Relaxed structures: InGaAs2

Superlattices of InGaAs2 and AlGaAs2 were built with (11-20) interfaces. Each has n planes of In and then n of Al, and n was varied. Indices refer to the conventional cell of the ordered crystal (R3m). On the cubic axes of the simpler crystal in which Ga and In aren't told apart, (11-20) is of the type {110}. Each stands free: its atoms and lattice relaxed, so the two kinds of layer share one in-plane lattice. The two pure crystals are given unstrained, in the same structure.

InGaAs2 (R3m), relaxed in HSE06 (VASP):
{"group": "R3m", "cell": {"a": 4.164, "c": 20.488}, "sites": [["As", "3a", 0, 0, 0.3706], ["As", "3a", 0, 0, 0.88], ["Ga", "3a", 0, 0, 0.9998], ["In", "3a", 0, 0, 0.4995]]}

AlInGa2As4 (Pm), 1 + 1 superlattice, relaxed in HSE06 (VASP):
{"group": "Pm", "cell": {"a": 7.085, "b": 4.088, "c": 7.094, "beta": 109.46}, "sites": [["Al", "1a", 0.4995, 0, 0.5002], ["As", "1a", 0.3751, 0, 0.1255], ["As", "1a", 0.8642, 0, 0.6347], ["As", "1b", 0.3899, 0.5, 0.6292], ["As", "1b", 0.8706, 0.5, 0.1114], ["Ga", "1a", 0.9998, 0, 0.9997], ["Ga", "1b", 0.4999, 0.5, 0.9994], ["In", "1b", 0.0009, 0.5, 0.4999]]}

AlInGa2As4 (Pm), 1 + 1 superlattice, relaxed in PBEsol (GPAW):
{"group": "Pm", "cell": {"a": 7.076, "b": 4.093, "c": 7.087, "beta": 109.35}, "sites": [["Al", "1a", 0.499, 0, 0.4997], ["As", "1a", 0.3753, 0, 0.1255], ["As", "1a", 0.8643, 0, 0.6342], ["As", "1b", 0.3895, 0.5, 0.6288], ["As", "1b", 0.8709, 0.5, 0.1121], ["Ga", "1a", 0.0003, 0, 0.0001], ["Ga", "1b", 0.4998, 0.5, 0.9995], ["In", "1b", 0.001, 0.5, 0.5]]}

AlInGa2As4 (Pm), 1 + 1 superlattice, relaxed in r2SCAN (VASP):
{"group": "Pm", "cell": {"a": 7.076, "b": 4.088, "c": 7.085, "beta": 109.41}, "sites": [["Al", "1a", 0.4996, 0, 0.5004], ["As", "1a", 0.3751, 0, 0.1255], ["As", "1a", 0.864, 0, 0.6352], ["As", "1b", 0.3906, 0.5, 0.6293], ["As", "1b", 0.8703, 0.5, 0.1108], ["Ga", "1a", 0.9998, 0, 0.9997], ["Ga", "1b", 0.4996, 0.5, 0.9992], ["In", "1b", 0.0011, 0.5, 0.4999]]}

AlInGa2As4 (Pc), 2 + 2 superlattice, relaxed in HSE06 (VASP):
{"group": "Pc", "cell": {"a": 7.083, "b": 8.179, "c": 7.073, "beta": 109.39}, "sites": [["Al", "2a", 0.5006, 0.3786, 0.9999], ["As", "2a", 0.1078, 0.1247, 0.3714], ["As", "2a", 0.129, 0.375, 0.8747], ["As", "2a", 0.6303, 0.3884, 0.3664], ["As", "2a", 0.6336, 0.1372, 0.8882], ["Ga", "2a", 0.0001, 0.3785, 0.4995], ["Ga", "2a", 0.9992, 0.1289, 0.0005], ["In", "2a", 0.4995, 0.1295, 0.4994]]}

AlInGa2As4 (Pc), 2 + 2 superlattice, relaxed in PBEsol (GPAW):
{"group": "Pc", "cell": {"a": 7.083, "b": 8.185, "c": 7.073, "beta": 109.34}, "sites": [["Al", "2a", 0.5004, 0.3783, 0.9999], ["As", "2a", 0.1086, 0.1247, 0.3716], ["As", "2a", 0.129, 0.375, 0.8746], ["As", "2a", 0.6301, 0.3879, 0.3667], ["As", "2a", 0.6328, 0.1362, 0.8877], ["Ga", "2a", 0.0003, 0.3785, 0.4996], ["Ga", "2a", 0.9994, 0.1288, 0.0004], ["In", "2a", 0.4994, 0.1297, 0.4994]]}

AlInGa2As4 (Pc), 2 + 2 superlattice, relaxed in r2SCAN (VASP):
{"group": "Pc", "cell": {"a": 7.078, "b": 8.179, "c": 7.067, "beta": 109.36}, "sites": [["Al", "2a", 0.5008, 0.3786, 0.0001], ["As", "2a", 0.1071, 0.1247, 0.3711], ["As", "2a", 0.1291, 0.375, 0.8747], ["As", "2a", 0.6306, 0.3887, 0.3663], ["As", "2a", 0.6339, 0.1375, 0.8887], ["Ga", "2a", 0.999, 0.129, 0.0003], ["Ga", "2a", 0, 0.3786, 0.4994], ["In", "2a", 0.4994, 0.1295, 0.4994]]}

AlGaAs2 (R3m), relaxed in HSE06 (VASP):
{"group": "R3m", "cell": {"a": 4.015, "c": 19.663}, "sites": [["Al", "3a", 0, 0, 0.4998], ["As", "3a", 0, 0, 0.1253], ["As", "3a", 0, 0, 0.6248], ["Ga", "3a", 0, 0, 0.0001]]}
